Hexagonal TaW3S8 from first principles

The starting structure is that of WS2 (P6_3/mmc), with 1/4 of the W replaced by Ta in one ordered arrangement.

The geometry is from PBE+D3(BJ) (GPAW, 550 eV cutoff) under symmetry constraints.

Computing times, on virtual CPUs of a shared server
Method | k-points | One run
PBE+D3(BJ) (GPAW) | 12×12×2 | 2 min on 8 CPUs
rSCAN (GPAW) | 12×12×2 | 5.5 min on 8 CPUs
One run is the wall time to compute the 12-atom cell from scratch, at fixed geometry with those k-points, plus any analysis of its bands, orbitals and charges, which differs between methods.

The density of states is a broadened average over interpolated bands, and can be 20% or more from the value at the Fermi level itself. The formation energy's elemental references include the S8 molecule.

The crystal is hexagonal (P-6m2). Its primitive cell in fractional coordinates:
a, b, c = 3.191, 3.191, 24.13 Å; α, β, γ = 90°, 90°, 120°
S 0 0 0.1855
S 0.3333 0.6667 0.9334
S 0 0 0.3149
S 0.3333 0.6667 0.0666
S 0 0 0.6851
S 0.3333 0.6667 0.4353
S 0 0 0.8145
S 0.3333 0.6667 0.5647
Ta 0 0 0
W 0.3333 0.6667 0.2503
W 0 0 0.5
W 0.3333 0.6667 0.7497

Method | Formation energy (eV/atom) | Density of states within 0.4 eV of E_F (states/eV per atom)
PBE+D3(BJ) | −1.008 | 0.17